Relaxed structures: AgIn5S8

Biaxial strain was applied to AgIn5S8 in the (001) plane. Positive strain is tensile. The atoms and the rest of the lattice relaxed, so that the only stress is the imposed one.

AgIn5S8 (F-43m), relaxed in PBEsol (Quantum ESPRESSO):
{"group": "F-43m", "cell": {"a": 10.805}, "sites": [["Ag", "4c", 0.25, 0.25, 0.25], ["In", "4a", 0, 0, 0], ["In", "16e", 0.1191, 0.1191, 0.6191], ["S", "16e", 0.1184, 0.1184, 0.3816], ["S", "16e", 0.1343, 0.1343, 0.8657]]}

AgIn5S8 (F-43m), relaxed in PW91 (SIESTA):
{"group": "F-43m", "cell": {"a": 11.054}, "sites": [["Ag", "4c", 0.25, 0.25, 0.25], ["In", "4a", 0, 0, 0], ["In", "16e", 0.119, 0.119, 0.619], ["S", "16e", 0.1176, 0.1176, 0.3824], ["S", "16e", 0.1346, 0.1346, 0.8654]]}

AgIn5S8 (F-43m), -1% biaxial strain in the (001) plane, relaxed in PBEsol (Quantum ESPRESSO):
{"group": "I-4m2", "cell": {"a": 7.564, "c": 10.967}, "sites": [["Ag", "2d", 0, 0.5, 0.75], ["In", "2a", 0, 0, 0], ["In", "8i", 0, 0.2397, 0.3822], ["S", "8i", 0, 0.2389, 0.6167], ["S", "8i", 0, 0.2662, 0.1365]]}

AgIn5S8 (F-43m), -1% biaxial strain in the (001) plane, relaxed in PW91 (SIESTA):
{"group": "I-4m2", "cell": {"a": 7.739, "c": 11.223}, "sites": [["Ag", "2d", 0, 0.5, 0.75], ["In", "2a", 0, 0, 0], ["In", "8i", 0, 0.2395, 0.3826], ["S", "8i", 0, 0.2371, 0.616], ["S", "8i", 0, 0.2669, 0.1367]]}

AgIn5S8 (F-43m), +1% biaxial strain in the (001) plane, relaxed in PBEsol (Quantum ESPRESSO):
{"group": "I-4m2", "cell": {"a": 7.717, "c": 10.643}, "sites": [["Ag", "2d", 0, 0.5, 0.75], ["In", "2a", 0, 0, 0], ["In", "8i", 0, 0.237, 0.3796], ["S", "8i", 0, 0.2349, 0.6202], ["S", "8i", 0, 0.2708, 0.132]]}

AgIn5S8 (F-43m), +1% biaxial strain in the (001) plane, relaxed in PW91 (SIESTA):
{"group": "I-4m2", "cell": {"a": 7.896, "c": 10.885}, "sites": [["Ag", "2d", 0, 0.5, 0.75], ["In", "2a", 0, 0, 0], ["In", "8i", 0, 0.2364, 0.3796], ["S", "8i", 0, 0.2333, 0.6193], ["S", "8i", 0, 0.2713, 0.1324]]}

AgIn5S8 (F-43m), +2% biaxial strain in the (001) plane, relaxed in PBEsol (Quantum ESPRESSO):
{"group": "I-4m2", "cell": {"a": 7.793, "c": 10.484}, "sites": [["Ag", "2d", 0, 0.5, 0.75], ["In", "2a", 0, 0, 0], ["In", "8i", 0, 0.2358, 0.3785], ["S", "8i", 0, 0.2331, 0.6221], ["S", "8i", 0, 0.2727, 0.1298]]}

AgIn5S8 (F-43m), +2% biaxial strain in the (001) plane, relaxed in PW91 (SIESTA):
{"group": "I-4m2", "cell": {"a": 7.974, "c": 10.722}, "sites": [["Ag", "2d", 0, 0.5, 0.75], ["In", "2a", 0, 0, 0], ["In", "8i", 0, 0.2349, 0.3783], ["S", "8i", 0, 0.2316, 0.621], ["S", "8i", 0, 0.2732, 0.1302]]}

AgIn5S8 (F-43m), +2% biaxial strain in the (001) plane, other dimensions held, relaxed in PBEsol (Quantum ESPRESSO):
{"group": "I-4m2", "cell": {"a": 7.793, "c": 10.805}, "sites": [["Ag", "2d", 0, 0.5, 0.75], ["In", "2a", 0, 0, 0], ["In", "8i", 0, 0.2366, 0.3799], ["S", "8i", 0, 0.2343, 0.6189], ["S", "8i", 0, 0.2704, 0.1331]]}

AgIn5S8 (F-43m), +2% biaxial strain in the (001) plane, other dimensions held, relaxed in PW91 (SIESTA):
{"group": "I-4m2", "cell": {"a": 7.974, "c": 11.055}, "sites": [["Ag", "2d", 0, 0.5, 0.75], ["In", "2a", 0, 0, 0], ["In", "8i", 0, 0.236, 0.3798], ["S", "8i", 0, 0.2326, 0.6179], ["S", "8i", 0, 0.271, 0.1334]]}
